Trigonal Ir3CuAl6 from first principles

Ir3CuAl6 was derived from Ni3CuAl6 (P3m1; itself made from Al3Ni2 by substitution) by replacing Ni by Ir.

How was it computed?
Structure relaxed by r2SCAN in the program VASP. Also run on that structure: the hybrid HSE06 (VASP). Relaxed separately: PBEsol (GPAW) and the machine-learned potential MACE-MPA-0.

Computing times, on virtual CPUs of a shared Intel Xeon server
Method | k-points | One run
r2SCAN (VASP) | 10×10×4 | not given
r2SCAN (GPAW) | 10×10×4 | 3.3 min on 8 CPUs
PBEsol (GPAW) | 10×10×4 | 95 s on 8 CPUs
rMS-RPBEl (VASP) | 10×10×4 | not given
LAK (VASP) | 10×10×4 | not given
HSE06 (VASP) | 10×10×4 | not given
MACE-MPA-0 | n/a | under 1 s on 1 CPU
One run is the wall time to compute the 10-atom cell from scratch, at fixed geometry with those k-points, plus any analysis of its bands, orbitals and charges, which differs between methods. HSE06 (VASP) takes its exact exchange from every second k-point along each axis.

HSE06 tends to make a metal's bands too wide and its moments too large, so a GGA is often nearer to measurement. The density of states is a broadened average over interpolated bands, and can be 20% or more from the value at the Fermi level itself.

Where are the atoms?
The crystal is trigonal (P3m1). Its primitive cell in POSCAR format:
Ir3CuAl6
1.0
3.6058 0 -2.0818
-3.6058 0 -2.0818
0 10.2495 0
Al Ir Cu
6 3 1
Direct
0.3333 0.6667 0.0206
0.6667 0.3333 0.3198
0 0 0.1779
0.3333 0.6667 0.4962
0.6667 0.3333 0.8203
0 0 0.6746
0.6667 0.3333 0.0671
0 0 0.4178
0.6667 0.3333 0.5828
0 0 0.9229

What is known of its stability?
At 0 K, MACE-MPA-0 finds no imaginary vibration in a supercell of 40 atoms.

What does the calculation predict?
Method | Formation energy (eV/atom) | Volume per atom (Å³) | Bulk modulus (GPa) | Density of states at E_F (states/eV per atom)
r2SCAN | −0.773 | 15.39 | n/a | 0.38
HSE06 | n/a | n/a | n/a | 0.31
PBEsol | −0.647 | 15.38 | n/a | 0.40
MACE-MPA-0 | −0.704 | 15.67 | 156 | n/a

It has no band gap in r2SCAN. It has none in HSE06 either.